WPdAu3 (Cm)

WPdAu3 was derived from WPd4 (I4/m) by replacing 75% of the Pd by Au in an ordered pattern.

Method
VASP relaxed the cell in r2SCAN, with PBE PAW potentials (Pd, W_sv, Au), a 450 eV cutoff, Gaussian smearing of 0.1 eV. A copy was also relaxed with PBEsol (VASP).

Computing times, on virtual CPUs of a shared Intel Xeon server
Method | k-points | One run
r2SCAN (VASP) | 12×12×12 | not given
PBEsol (VASP) | 12×12×12 | not given
PBEsol+DMFT (w2dynamics) | 10×10×10 | 7.9 min on 8 CPUs
One run is the wall time to compute the 5-atom cell from scratch, at fixed geometry with those k-points, plus any analysis of its bands, orbitals and charges, which differs between methods. DMFT's k-points and times are for primitive cells, which can have fewer atoms, and one run covers its bands and all the iterations of its loop.

Optical values are for the mean permittivity over polarisations, from direct transitions, broadened by 0.1 eV or more, and lack excitons, local fields and phonons. They have a k-mesh of their own (20×20×20), which can leave them a few per cent off. Free electrons have Gaussian fillings of 0.2 eV here, and an assumed damping of 0.1 eV. In tests on known metals, the reflectance of orange or red light was typically 5 points off, but up to 30 in coloured ones such as copper and gold. In tests on known crystals, the index and extinction at 193 nm were typically 0.1 off, and at times 0.6. The density of states is a broadened average over interpolated bands, and can be 20% or more from the value at the Fermi level itself.

Properties
Property | r2SCAN | PBEsol
Formation energy (eV/atom) | 0.263 | 0.191
Volume per atom (Å³) | 16.43 | 16.01
Reflectance at 589 nm (%) | 54.7 | 55.3
Refractive index at 589 nm | 4.11 | 4.33
Extinction coefficient at 193 nm | 2.02 | 2.00
Density of states within 0.4 eV of E_F (states/eV per atom) | 0.81 | 0.84

It has no band gap in r2SCAN, and the states at the Fermi level are mainly W d and Au d. Dynamical mean-field theory (PBEsol+DMFT in w2dynamics; U = 5.1 eV and J = 0.7 eV on Pd d) describes the paramagnet at 600 K. Such results depend on U and J. The paramagnet is a Fermi liquid. It has a mass enhancement of 1.0 and no large unscreened d moment.

Stability
In r2SCAN it is unstable against its elements.

Structure
data_WPdAu3
_symmetry_space_group_name_H-M 'Cm'
_symmetry_Int_Tables_number 8
_cell_length_a 9.073
_cell_length_b 3.939
_cell_length_c 6.422
_cell_angle_alpha 90
_cell_angle_beta 134.3
_cell_angle_gamma 90
loop_
_atom_site_label
_atom_site_fract_x
_atom_site_fract_y
_atom_site_fract_z
Pd1 0.2117 0 0.821
Au1 0.7945 0 0.1857
Au2 0.6042 0 0.4026
Au3 0.3941 0 0.5991
W1 0.9955 0 0.9916